Relaxed structures: ZrMoN2

Biaxial strain was applied to ZrMoN2 in the (0001) plane. Positive strain is tensile. The atoms and the rest of the lattice relaxed, so that the only stress is the imposed one.

ZrMoN2 (P-6m2), relaxed in vdW-DF-cx (SIESTA):
{"group": "P-6m2", "cell": {"a": 3.635, "c": 4.451}, "sites": [["Mo", "1d", "1/3", "2/3", 0.5], ["N", "1c", "1/3", "2/3", 0], ["N", "1f", "2/3", "1/3", 0.5], ["Zr", "1e", "2/3", "1/3", 0]]}

ZrMoN2 (P-6m2), -0.5% biaxial strain in the (0001) plane, relaxed in PBEsol (VASP):
{"group": "P-6m2", "cell": {"a": 3.605, "c": 4.429}, "sites": [["Mo", "1d", "1/3", "2/3", 0.5], ["N", "1c", "1/3", "2/3", 0], ["N", "1f", "2/3", "1/3", 0.5], ["Zr", "1e", "2/3", "1/3", 0]]}

ZrMoN2 (P-6m2), -0.5% biaxial strain in the (0001) plane, relaxed in PBE (Quantum ESPRESSO):
{"group": "P-6m2", "cell": {"a": 3.634, "c": 4.474}, "sites": [["Mo", "1d", "1/3", "2/3", 0.5], ["N", "1c", "1/3", "2/3", 0], ["N", "1f", "2/3", "1/3", 0.5], ["Zr", "1e", "2/3", "1/3", 0]]}

ZrMoN2 (P-6m2), -0.5% biaxial strain in the (0001) plane, relaxed in r2SCAN (VASP):
{"group": "P-6m2", "cell": {"a": 3.623, "c": 4.482}, "sites": [["Mo", "1d", "1/3", "2/3", 0.5], ["N", "1c", "1/3", "2/3", 0], ["N", "1f", "2/3", "1/3", 0.5], ["Zr", "1e", "2/3", "1/3", 0]]}

ZrMoN2 (P-6m2), -0.5% biaxial strain in the (0001) plane, relaxed in vdW-DF-cx (SIESTA):
{"group": "P-6m2", "cell": {"a": 3.616, "c": 4.46}, "sites": [["Mo", "1d", "1/3", "2/3", 0.5], ["N", "1c", "1/3", "2/3", 0], ["N", "1f", "2/3", "1/3", 0.5], ["Zr", "1e", "2/3", "1/3", 0]]}

ZrMoN2 (P-6m2), +0.5% biaxial strain in the (0001) plane, relaxed in PBEsol (VASP):
{"group": "P-6m2", "cell": {"a": 3.641, "c": 4.409}, "sites": [["Mo", "1d", "1/3", "2/3", 0.5], ["N", "1c", "1/3", "2/3", 0], ["N", "1f", "2/3", "1/3", 0.5], ["Zr", "1e", "2/3", "1/3", 0]]}

ZrMoN2 (P-6m2), +0.5% biaxial strain in the (0001) plane, relaxed in PBE (Quantum ESPRESSO):
{"group": "P-6m2", "cell": {"a": 3.671, "c": 4.453}, "sites": [["Mo", "1d", "1/3", "2/3", 0.5], ["N", "1c", "1/3", "2/3", 0], ["N", "1f", "2/3", "1/3", 0.5], ["Zr", "1e", "2/3", "1/3", 0]]}

ZrMoN2 (P-6m2), +0.5% biaxial strain in the (0001) plane, relaxed in r2SCAN (VASP):
{"group": "P-6m2", "cell": {"a": 3.66, "c": 4.464}, "sites": [["Mo", "1d", "1/3", "2/3", 0.5], ["N", "1c", "1/3", "2/3", 0], ["N", "1f", "2/3", "1/3", 0.5], ["Zr", "1e", "2/3", "1/3", 0]]}

ZrMoN2 (P-6m2), +0.5% biaxial strain in the (0001) plane, relaxed in vdW-DF-cx (SIESTA):
{"group": "P-6m2", "cell": {"a": 3.653, "c": 4.441}, "sites": [["Mo", "1d", "1/3", "2/3", 0.5], ["N", "1c", "1/3", "2/3", 0], ["N", "1f", "2/3", "1/3", 0.5], ["Zr", "1e", "2/3", "1/3", 0]]}

ZrMoN2 (P-6m2), +1% biaxial strain in the (0001) plane, relaxed in PBEsol (VASP):
{"group": "P-6m2", "cell": {"a": 3.66, "c": 4.398}, "sites": [["Mo", "1d", "1/3", "2/3", 0.5], ["N", "1c", "1/3", "2/3", 0], ["N", "1f", "2/3", "1/3", 0.5], ["Zr", "1e", "2/3", "1/3", 0]]}

ZrMoN2 (P-6m2), +1% biaxial strain in the (0001) plane, relaxed in PBE (Quantum ESPRESSO):
{"group": "P-6m2", "cell": {"a": 3.689, "c": 4.441}, "sites": [["Mo", "1d", "1/3", "2/3", 0.5], ["N", "1c", "1/3", "2/3", 0], ["N", "1f", "2/3", "1/3", 0.5], ["Zr", "1e", "2/3", "1/3", 0]]}

ZrMoN2 (P-6m2), +1% biaxial strain in the (0001) plane, relaxed in r2SCAN (VASP):
{"group": "P-6m2", "cell": {"a": 3.678, "c": 4.454}, "sites": [["Mo", "1d", "1/3", "2/3", 0.5], ["N", "1c", "1/3", "2/3", 0], ["N", "1f", "2/3", "1/3", 0.5], ["Zr", "1e", "2/3", "1/3", 0]]}

ZrMoN2 (P-6m2), +1% biaxial strain in the (0001) plane, relaxed in vdW-DF-cx (SIESTA):
{"group": "P-6m2", "cell": {"a": 3.671, "c": 4.43}, "sites": [["Mo", "1d", "1/3", "2/3", 0.5], ["N", "1c", "1/3", "2/3", 0], ["N", "1f", "2/3", "1/3", 0.5], ["Zr", "1e", "2/3", "1/3", 0]]}

ZrMoN2 (P-6m2), +1% biaxial strain in the (0001) plane, other dimensions held, relaxed in PBEsol (VASP):
{"group": "P-6m2", "cell": {"a": 3.66, "c": 4.419}, "sites": [["Mo", "1d", "1/3", "2/3", 0.5], ["N", "1c", "1/3", "2/3", 0], ["N", "1f", "2/3", "1/3", 0.5], ["Zr", "1e", "2/3", "1/3", 0]]}

ZrMoN2 (P-6m2), +1% biaxial strain in the (0001) plane, other dimensions held, relaxed in PBE (Quantum ESPRESSO):
{"group": "P-6m2", "cell": {"a": 3.689, "c": 4.463}, "sites": [["Mo", "1d", "1/3", "2/3", 0.5], ["N", "1c", "1/3", "2/3", 0], ["N", "1f", "2/3", "1/3", 0.5], ["Zr", "1e", "2/3", "1/3", 0]]}

ZrMoN2 (P-6m2), +1% biaxial strain in the (0001) plane, other dimensions held, relaxed in r2SCAN (VASP):
{"group": "P-6m2", "cell": {"a": 3.678, "c": 4.473}, "sites": [["Mo", "1d", "1/3", "2/3", 0.5], ["N", "1c", "1/3", "2/3", 0], ["N", "1f", "2/3", "1/3", 0.5], ["Zr", "1e", "2/3", "1/3", 0]]}

ZrMoN2 (P-6m2), +1% biaxial strain in the (0001) plane, other dimensions held, relaxed in vdW-DF-cx (SIESTA):
{"group": "P-6m2", "cell": {"a": 3.671, "c": 4.451}, "sites": [["Mo", "1d", "1/3", "2/3", 0.5], ["N", "1c", "1/3", "2/3", 0], ["N", "1f", "2/3", "1/3", 0.5], ["Zr", "1e", "2/3", "1/3", 0]]}
